Relaxed structures: Si2N2O

Hydrostatic pressure was applied to Si2N2O. The atoms and the lattice relaxed at each pressure.

Si2N2O (Cmc21), at 5 GPa, relaxed in PBE (VASP):
{"group": "Cmc2_1", "cell": {"a": 8.867, "b": 5.452, "c": 4.834}, "sites": [["N", "8b", 0.2121, 0.1259, 0.1196], ["O", "4a", 0, 0.23, 0.7102], ["Si", "8b", 0.1751, 0.1545, 0.7716]]}

Si2N2O (Cmc21), at 10 GPa, relaxed in PBE (VASP):
{"group": "Cmc2_1", "cell": {"a": 8.751, "b": 5.336, "c": 4.773}, "sites": [["N", "8b", 0.2034, 0.1293, 0.1247], ["O", "4a", 0, 0.2543, 0.6992], ["Si", "8b", 0.1725, 0.1598, 0.7721]]}

Si2N2O (Cmc21), at 15 GPa, relaxed in PBE (VASP):
{"group": "Cmc2_1", "cell": {"a": 8.635, "b": 5.218, "c": 4.717}, "sites": [["N", "8b", 0.1955, 0.1329, 0.1289], ["O", "4a", 0, 0.2763, 0.6904], ["Si", "8b", 0.1701, 0.165, 0.7722]]}
